Relaxed structures from a DFT study of interstitial Cu in SiC (F-43m)

They can include metastable forms, forms that only their symmetry keeps from distorting, and reference structures, such as a clean host or a free molecule. Many lattices were held, and may come from another functional.

A supercell with the defect (32 C, 1 Cu and 32 Si atoms, charge +1), relaxed in r2SCAN:
65
Lattice="0 8.7081 0 -8.7081 0 0 0 0 8.7081" pbc="T T T"
Cu -6.531 0 0
C -7.666 1.134 1.135
C -3.245 1.102 1.104
C -5.429 3.286 1.103
C -1.094 3.27 1.092
C -7.635 5.42 1.104
C -3.261 5.437 1.092
C -5.398 7.573 1.135
C -1.111 7.605 1.104
Si -2.176 0.001 2.196
Si -4.347 2.184 2.182
Si -0.02 2.199 2.197
Si -6.53 4.355 2.196
Si -2.176 4.355 2.18
Si -4.332 6.511 2.197
Si -0.005 6.526 2.182
Si -6.53 0.001 2.295
C -5.429 1.102 3.288
C -1.094 1.091 3.272
C -7.623 3.27 3.272
C -3.265 3.266 3.268
C -5.44 5.437 3.272
C -1.091 5.44 3.268
C -7.635 7.605 3.288
C -3.261 7.616 3.272
Si -4.333 0.001 4.353
Si -0.019 0.001 4.353
Si -6.53 2.198 4.353
Si -2.176 2.182 4.353
Si -4.349 4.355 4.353
Si -0.003 4.355 4.353
Si -6.53 6.512 4.353
Si -2.176 6.528 4.353
C -7.635 1.102 5.422
C -3.261 1.091 5.438
C -5.44 3.27 5.438
C -1.091 3.266 5.442
C -7.623 5.437 5.438
C -3.265 5.44 5.442
C -5.429 7.605 5.422
C -1.094 7.616 5.438
Si -6.53 0.001 6.411
Si -2.176 0.001 6.51
Si -4.332 2.199 6.509
Si -0.005 2.184 6.524
Si -6.53 4.355 6.51
Si -2.176 4.355 6.526
Si -4.347 6.526 6.524
Si -0.02 6.511 6.509
C -5.398 1.134 7.574
C -1.111 1.102 7.606
C -7.635 3.286 7.606
C -3.261 3.27 7.617
C -5.429 5.42 7.606
C -1.094 5.437 7.617
C -7.666 7.573 7.574
C -3.245 7.605 7.606
Si -4.234 0.001 8.707
Si -0.118 0.001 8.707
Si -2.176 2.198 8.707
Si -6.53 2.297 8.707
Si -4.333 4.355 8.707
Si -0.019 4.355 8.707
Si -6.53 6.413 8.707
Si -2.176 6.512 8.707

A supercell with the defect (108 C, 1 Cu and 108 Si atoms, charge +1), relaxed in r2SCAN:
217
Lattice="0 13.0622 0 -13.0622 0 0 0 0 13.0622" pbc="T T T"
Si -8.584 0 0
Si -4.354 0 0
Si -0.124 0 0
Si -2.193 2.192 0.003
Si -10.885 2.301 -0.001
Si -4.354 4.361 0
Si -0.015 4.37 0.003
Si -10.885 6.531 0
Si -6.524 6.531 0
Si -2.184 6.531 0
Si -8.693 8.693 0.003
Si -4.354 8.701 0
Si -10.886 10.761 0
Si -6.515 10.871 0.003
C -12.022 1.135 1.136
C -7.594 1.104 1.104
C -3.268 1.09 1.09
C -9.781 3.292 1.104
C -5.437 3.272 1.091
C -1.098 3.275 1.091
C -11.975 5.445 1.09
C -7.613 5.448 1.091
C -3.268 5.445 1.09
C -9.795 7.617 1.09
C -5.44 7.617 1.09
C -1.095 7.614 1.091
C -11.989 9.77 1.104
C -7.61 9.787 1.091
C -3.271 9.79 1.091
C -9.75 11.926 1.137
C -5.44 11.972 1.09
C -1.115 11.958 1.104
Si -2.193 0.003 2.192
Si -8.7 2.185 2.184
Si -4.354 2.181 2.181
Si -0.026 2.203 2.203
Si -10.888 4.37 2.192
Si -6.527 4.358 2.18
Si -2.185 4.362 2.182
Si -8.704 6.531 2.181
Si -4.354 6.531 2.179
Si -0.004 6.531 2.181
Si -10.882 8.692 2.192
Si -6.523 8.701 2.182
Si -2.181 8.704 2.18
Si -8.682 10.859 2.203
Si -4.354 10.881 2.181
Si -0.008 10.877 2.185
Si -6.515 13.059 2.192
Si -10.886 0 2.301
C -9.782 1.104 3.291
C -5.437 1.09 3.272
C -1.098 1.091 3.275
C -11.976 3.275 3.275
C -7.617 3.268 3.268
C -3.267 3.268 3.268
C -9.795 5.448 3.272
C -5.442 5.444 3.268
C -1.091 5.444 3.268
C -11.976 7.614 3.272
C -7.617 7.618 3.268
C -3.267 7.618 3.268
C -9.794 9.787 3.275
C -5.441 9.794 3.268
C -1.092 9.793 3.269
C -11.989 11.958 3.292
C -7.611 11.971 3.275
C -3.271 11.971 3.272
Si -4.354 0 4.361
Si -0.015 0.003 4.37
Si -10.888 2.192 4.37
Si -6.527 2.18 4.358
Si -2.185 2.182 4.362
Si -8.705 4.358 4.358
Si -4.355 4.357 4.356
Si -0.004 4.362 4.362
Si -10.885 6.531 4.361
Si -6.528 6.531 4.356
Si -2.18 6.532 4.357
Si -8.703 8.7 4.362
Si -4.353 8.706 4.357
Si -0.003 8.704 4.358
Si -10.882 10.87 4.37
Si -6.523 10.881 4.362
Si -2.181 10.882 4.358
Si -8.693 13.059 4.37
C -11.975 1.09 5.445
C -7.613 1.09 5.448
C -3.268 1.09 5.445
C -9.795 3.272 5.448
C -5.442 3.268 5.444
C -1.091 3.268 5.444
C -11.975 5.445 5.445
C -7.617 5.444 5.444
C -3.266 5.443 5.444
C -9.796 7.617 5.445
C -5.442 7.619 5.444
C -1.091 7.618 5.444
C -11.976 9.79 5.448
C -7.617 9.794 5.444
C -3.267 9.794 5.444
C -9.795 11.972 5.445
C -5.44 11.972 5.445
C -1.095 11.971 5.448
Si -10.885 0 6.531
Si -6.524 0 6.531
Si -2.184 0 6.531
Si -8.704 2.181 6.531
Si -4.354 2.18 6.531
Si -0.004 2.181 6.531
Si -10.885 4.361 6.531
Si -6.528 4.357 6.53
Si -2.179 4.357 6.532
Si -8.705 6.531 6.531
Si -4.354 6.531 6.531
Si -0.002 6.531 6.531
Si -10.885 8.701 6.531
Si -6.528 8.706 6.532
Si -2.18 8.706 6.53
Si -8.704 10.881 6.531
Si -4.354 10.883 6.531
Si -0.004 10.881 6.531
C -9.795 1.09 7.617
C -5.44 1.09 7.617
C -1.095 1.09 7.615
C -11.976 3.272 7.614
C -7.617 3.268 7.618
C -3.267 3.268 7.619
C -9.796 5.445 7.617
C -5.442 5.443 7.619
C -1.091 5.444 7.619
C -11.975 7.617 7.617
C -7.617 7.619 7.619
C -3.266 7.619 7.619
C -9.795 9.79 7.615
C -5.442 9.794 7.619
C -1.091 9.794 7.618
C -11.975 11.972 7.617
C -7.613 11.972 7.614
C -3.268 11.972 7.617
Si -8.693 0.003 8.692
Si -4.354 0 8.701
Si -10.882 2.192 8.692
Si -6.523 2.182 8.7
Si -2.181 2.18 8.704
Si -8.703 4.362 8.7
Si -4.353 4.357 8.705
Si -0.003 4.358 8.704
Si -10.885 6.531 8.701
Si -6.528 6.532 8.705
Si -2.179 6.531 8.705
Si -8.705 8.704 8.704
Si -4.355 8.706 8.705
Si -0.004 8.701 8.7
Si -10.888 10.871 8.692
Si -6.527 10.883 8.704
Si -2.185 10.881 8.7
Si -0.015 13.059 8.692
C -11.989 1.104 9.771
C -7.61 1.091 9.787
C -3.271 1.09 9.79
C -9.794 3.275 9.787
C -5.441 3.268 9.794
C -1.091 3.268 9.794
C -11.976 5.448 9.79
C -7.617 5.444 9.794
C -3.267 5.444 9.795
C -9.795 7.614 9.79
C -5.442 7.619 9.795
C -1.091 7.618 9.794
C -11.976 9.787 9.788
C -7.617 9.794 9.794
C -3.267 9.794 9.794
C -9.781 11.958 9.771
C -5.437 11.972 9.79
C -1.098 11.971 9.788
Si -10.885 0 10.761
Si -6.515 0.003 10.87
Si -8.681 2.204 10.858
Si -4.354 2.181 10.881
Si -0.007 2.185 10.877
Si -10.882 4.37 10.87
Si -6.523 4.362 10.88
Si -2.181 4.358 10.882
Si -8.704 6.531 10.881
Si -4.354 6.531 10.882
Si -0.004 6.531 10.881
Si -10.888 8.693 10.87
Si -6.527 8.704 10.882
Si -2.185 8.7 10.88
Si -8.7 10.878 10.877
Si -4.354 10.881 10.881
Si -0.026 10.859 10.859
Si -2.193 13.059 10.87
C -9.748 1.137 11.925
C -12.022 11.926 11.927
C -5.44 1.09 11.972
C -1.114 1.104 11.959
C -11.989 3.292 11.958
C -7.61 3.275 11.971
C -3.271 3.272 11.972
C -9.795 5.445 11.972
C -5.44 5.445 11.973
C -1.095 5.448 11.972
C -11.975 7.617 11.972
C -7.613 7.614 11.972
C -3.268 7.617 11.973
C -9.782 9.771 11.959
C -5.437 9.79 11.972
C -1.098 9.787 11.972
C -7.594 11.958 11.958
C -3.268 11.972 11.972
Cu -10.884 0.001 13.061
Si -6.515 2.192 13.059
Si -8.693 4.37 13.059
Si -0.015 8.692 13.059
Si -2.193 10.87 13.059

A supercell with the defect (32 C, 1 Cu and 32 Si atoms, charge +1), relaxed in HSE06 with r2SCAN's correction to the forces for the k-mesh:
65
Lattice="0 8.6873 0 -8.6873 0 0 0 0 8.6873" pbc="T T T"
Cu -6.516 -0.001 0
C -7.648 1.131 1.133
C -3.236 1.1 1.101
C -5.416 3.279 1.101
C -1.092 3.262 1.09
C -7.617 5.407 1.101
C -3.253 5.423 1.09
C -5.384 7.555 1.133
C -1.109 7.586 1.101
Si -2.171 0.001 2.191
Si -4.337 2.179 2.177
Si -0.021 2.195 2.193
Si -6.514 4.345 2.191
Si -2.171 4.345 2.175
Si -4.321 6.495 2.193
Si -0.005 6.511 2.177
Si -6.514 0.001 2.291
C -5.416 1.1 3.281
C -1.092 1.088 3.264
C -7.605 3.262 3.264
C -3.257 3.259 3.26
C -5.427 5.423 3.264
C -1.088 5.427 3.26
C -7.617 7.586 3.281
C -3.253 7.597 3.264
Si -4.322 0.001 4.343
Si -0.019 0.001 4.343
Si -6.514 2.193 4.343
Si -2.171 2.177 4.343
Si -4.338 4.345 4.343
Si -0.003 4.345 4.343
Si -6.514 6.496 4.343
Si -2.171 6.512 4.343
C -7.617 1.1 5.408
C -3.253 1.088 5.425
C -5.427 3.262 5.425
C -1.088 3.259 5.429
C -7.605 5.423 5.425
C -3.257 5.427 5.429
C -5.416 7.586 5.408
C -1.092 7.597 5.425
Si -6.514 0.001 6.395
Si -2.171 0.001 6.494
Si -4.321 2.194 6.493
Si -0.005 2.179 6.508
Si -6.514 4.345 6.494
Si -2.171 4.345 6.51
Si -4.337 6.51 6.508
Si -0.021 6.495 6.493
C -5.385 1.131 7.556
C -1.109 1.1 7.587
C -7.617 3.279 7.588
C -3.253 3.262 7.599
C -5.416 5.406 7.588
C -1.092 5.423 7.599
C -7.648 7.555 7.556
C -3.236 7.586 7.588
Si -4.223 0.001 8.686
Si -0.119 0.001 8.686
Si -2.171 2.193 8.686
Si -6.514 2.293 8.686
Si -4.322 4.345 8.686
Si -0.019 4.345 8.686
Si -6.514 6.397 8.686
Si -2.171 6.496 8.686

A supercell with the defect (32 C, 1 Cu and 32 Si atoms, charge +1), relaxed in PBEsol with r2SCAN's correction to the forces for the k-mesh:
65
Lattice="0 8.7165 0 -8.7165 0 0 0 0 8.7165" pbc="T T T"
Cu -6.537 0 0
Si -6.536 6.418 -0.001
C -7.672 1.133 1.135
C -3.247 1.104 1.106
C -5.433 3.29 1.106
C -1.095 3.273 1.094
C -7.643 5.424 1.106
C -3.264 5.442 1.094
C -5.404 7.581 1.135
C -1.113 7.61 1.106
Si -2.178 0.001 2.198
Si -4.351 2.186 2.184
Si -0.02 2.201 2.199
Si -6.536 4.359 2.198
Si -2.178 4.359 2.183
Si -4.336 6.517 2.199
Si -0.005 6.532 2.184
Si -6.536 0.001 2.299
C -5.433 1.104 3.292
C -1.095 1.092 3.275
C -7.631 3.273 3.275
C -3.268 3.27 3.271
C -5.445 5.442 3.275
C -1.092 5.445 3.271
C -7.643 7.61 3.292
C -3.264 7.623 3.275
Si -4.337 0.001 4.357
Si -0.019 0.001 4.357
Si -6.536 2.201 4.357
Si -2.178 2.185 4.357
Si -4.353 4.359 4.357
Si -0.003 4.359 4.357
Si -6.536 6.518 4.357
Si -2.178 6.534 4.357
C -7.643 1.104 5.426
C -3.264 1.092 5.443
C -5.445 3.273 5.443
C -1.092 3.27 5.447
C -7.631 5.442 5.443
C -3.268 5.445 5.447
C -5.433 7.611 5.426
C -1.095 7.623 5.444
Si -6.536 0.001 6.416
Si -2.178 0.001 6.516
Si -4.336 2.201 6.515
Si -0.005 2.186 6.53
Si -6.536 4.359 6.516
Si -2.178 4.359 6.532
Si -4.351 6.532 6.53
Si -0.02 6.517 6.515
C -5.404 1.134 7.583
C -1.113 1.104 7.612
C -7.643 3.29 7.612
C -3.264 3.273 7.624
C -5.433 5.425 7.612
C -1.095 5.442 7.624
C -7.672 7.581 7.583
C -3.247 7.611 7.612
Si -4.236 0.001 8.715
Si -0.12 0.001 8.716
Si -2.178 2.201 8.715
Si -6.536 2.301 8.715
Si -4.337 4.359 8.715
Si -0.019 4.359 8.715
Si -2.178 6.518 8.715
